Crystal record: PdPtSn2 (Pmn21)

PdPtSn2 was built from PdNiGe2 (Pmn21; itself made from NiGe by substitution) by replacing Ge by Sn, then replacing Ni by Pt.

How was it computed?
Structure relaxed by PBEsol in the program VASP. Relaxed separately: the machine-learned potential MACE-MPA-0.

Computing times, on virtual CPUs of a shared server
Method | k-points | One run
PBEsol (VASP) | 10×6×6 | 3.3 min on 2 CPUs
SCAN (VASP) | 10×6×6 | 6.4 min on 4 CPUs
MACE-MPA-0 | n/a | under 1 s on 1 CPU
One run is the wall time to compute the 8-atom cell from scratch, at fixed geometry with those k-points, plus any analysis of its bands, orbitals and charges, which differs between methods.

The density of states is a broadened average over interpolated bands, and can be 20% or more from the value at the Fermi level itself.

Where are the atoms?
data_PdPtSn2
_symmetry_space_group_name_H-M 'Pmn21'
_symmetry_Int_Tables_number 31
_cell_length_a 3.955
_cell_length_b 6.109
_cell_length_c 6.33
_cell_angle_alpha 90
_cell_angle_beta 90
_cell_angle_gamma 90
loop_
_atom_site_label
_atom_site_fract_x
_atom_site_fract_y
_atom_site_fract_z
Pt1 0 0.7605 0.8116
Sn1 0 0.941 0.4046
Sn2 0 0.439 0.0958
Pd1 0 0.2611 0.688

What does the calculation predict?
Method | Formation energy (eV/atom) | Volume per atom (Å³) | Density of states at E_F (states/eV per atom)
PBEsol | −0.568 | 19.12 | 0.25
MACE-MPA-0 | −0.536 | 20.11 | n/a

It has no band gap in PBEsol.

What is known of its stability?
At 0 K, MACE-MPA-0 finds almost no stiffness against one strain.